Relaxed structures: TiHfSe4

In TiHfSe4, one Hf atom in 4 was replaced by Al or Bi. All runs used one cell of 24 atoms, in which the atoms and the lattice relaxed.

Al substituting for Hf in TiHfSe4 (P-3m1), 1 in 4, relaxed in rev-vdW-DF2 (VASP):
{"group": "P-3m1", "cell": {"a": 7.232, "c": 12.084}, "sites": [["Al", "1a", 0, 0, 0], ["Hf", "3e", 0, 0.5, 0], ["Se", "2d", "1/3", "2/3", 0.1361], ["Se", "2d", "1/3", "2/3", 0.6252], ["Se", "6i", 0.1626, 0.3252, 0.8687], ["Se", "6i", 0.1666, 0.3332, 0.3754], ["Ti", "1b", 0, 0, 0.5], ["Ti", "3f", 0, 0.5, 0.5]]}

Bi substituting for Hf in TiHfSe4 (P-3m1), 1 in 4, relaxed in rev-vdW-DF2 (VASP) (doubtful):
{"group": "P-3m1", "cell": {"a": 7.4, "c": 12.029}, "sites": [["Bi", "1a", 0, 0, 0], ["Hf", "3e", 0, 0.5, 0], ["Se", "2d", "1/3", "2/3", 0.1339], ["Se", "2d", "1/3", "2/3", 0.6222], ["Se", "6i", 0.1667, 0.3334, 0.3776], ["Se", "6i", 0.1778, 0.3556, 0.8613], ["Ti", "1b", 0, 0, 0.5], ["Ti", "3f", 0, 0.5, 0.5]]}
